Relaxed structures: CsMg2Zn2As3

In CsMg2Zn2As3, one Zn atom in 8 was replaced by Li or Au. All runs used one cell of 32 atoms, in which the atoms and the lattice relaxed.

Li substituting for Zn in CsMg2Zn2As3 (Pmmm), 1 in 8, relaxed in r2SCAN:
{"group": "Fmm2", "cell": {"a": 8.761, "b": 16.96, "c": 21.629}, "sites": [["As", "8b", 0.25, 0.25, 0.4999], ["As", "8c", 0, 0.1209, 0.6395], ["As", "8c", 0, 0.125, 0.8596], ["As", "8c", 0, 0.1256, 0.3597], ["As", "8c", 0, 0.1282, 0.1412], ["As", "8d", 0.2458, 0, 0.4984], ["Cs", "8b", 0.25, 0.25, 0.2495], ["Cs", "8d", 0.246, 0, 0.249], ["Li", "4a", 0, 0, 0.0729], ["Mg", "16e", 0.2463, 0.1244, 0.0761], ["Mg", "16e", 0.2495, 0.1253, 0.4239], ["Zn", "4a", 0, 0, 0.4231], ["Zn", "4a", 0, 0, 0.5748], ["Zn", "4a", 0, 0, 0.9207], ["Zn", "8c", 0, 0.2482, 0.585], ["Zn", "8c", 0, 0.2499, 0.9225]]}

Li substituting for Zn in CsMg2Zn2As3 (Pmmm), 1 in 8, relaxed in PBEsol:
{"group": "Fmm2", "cell": {"a": 8.679, "b": 16.862, "c": 21.286}, "sites": [["As", "8b", 0.25, 0.25, 0.0001], ["As", "8c", 0, 0.1211, 0.1429], ["As", "8c", 0, 0.1248, 0.3563], ["As", "8c", 0, 0.1257, 0.8562], ["As", "8c", 0, 0.1283, 0.6447], ["As", "8d", 0.2455, 0, 0.9984], ["Cs", "8b", 0.25, 0.25, 0.2495], ["Cs", "8d", 0.246, 0, 0.7489], ["Li", "4a", 0, 0, 0.5739], ["Mg", "16e", 0.2463, 0.1243, 0.5773], ["Mg", "16e", 0.2494, 0.1254, 0.9228], ["Zn", "4a", 0, 0, 0.0765], ["Zn", "4a", 0, 0, 0.4201], ["Zn", "4a", 0, 0, 0.9217], ["Zn", "8c", 0, 0.2482, 0.0855], ["Zn", "8c", 0, 0.2498, 0.421]]}

Au substituting for Zn in CsMg2Zn2As3 (Pmmm), 1 in 8, relaxed in r2SCAN:
{"group": "Fmm2", "cell": {"a": 8.716, "b": 16.896, "c": 21.912}, "sites": [["As", "8b", 0.25, 0.25, 0.4994], ["As", "8c", 0, 0.1217, 0.6356], ["As", "8c", 0, 0.1238, 0.8599], ["As", "8c", 0, 0.1253, 0.3577], ["As", "8c", 0, 0.1415, 0.1454], ["As", "8d", 0.2425, 0, 0.4952], ["Au", "4a", 0, 0, 0.1129], ["Cs", "8b", 0.25, 0.25, 0.2512], ["Cs", "8d", 0.2471, 0, 0.7508], ["Mg", "16e", 0.2392, 0.1199, 0.0751], ["Mg", "16e", 0.248, 0.1255, 0.4232], ["Zn", "4a", 0, 0, 0.4227], ["Zn", "4a", 0, 0, 0.5729], ["Zn", "4a", 0, 0, 0.9241], ["Zn", "8c", 0, 0.2441, 0.5742], ["Zn", "8c", 0, 0.25, 0.9178]]}

Au substituting for Zn in CsMg2Zn2As3 (Pmmm), 1 in 8, relaxed in PBEsol:
{"group": "Fmm2", "cell": {"a": 8.643, "b": 16.803, "c": 21.507}, "sites": [["As", "8b", 0.25, 0.25, 0.4997], ["As", "8c", 0, 0.1216, 0.6393], ["As", "8c", 0, 0.1241, 0.8565], ["As", "8c", 0, 0.1255, 0.3545], ["As", "8c", 0, 0.1403, 0.1486], ["As", "8d", 0.2436, 0, 0.4956], ["Au", "4a", 0, 0, 0.1089], ["Cs", "8b", 0.25, 0.25, 0.2512], ["Cs", "8d", 0.2483, 0, 0.7502], ["Mg", "16e", 0.2396, 0.1203, 0.0764], ["Mg", "16e", 0.2481, 0.1256, 0.4222], ["Zn", "4a", 0, 0, 0.421], ["Zn", "4a", 0, 0, 0.5741], ["Zn", "4a", 0, 0, 0.922], ["Zn", "8c", 0, 0.2445, 0.5764], ["Zn", "8c", 0, 0.25, 0.9178]]}
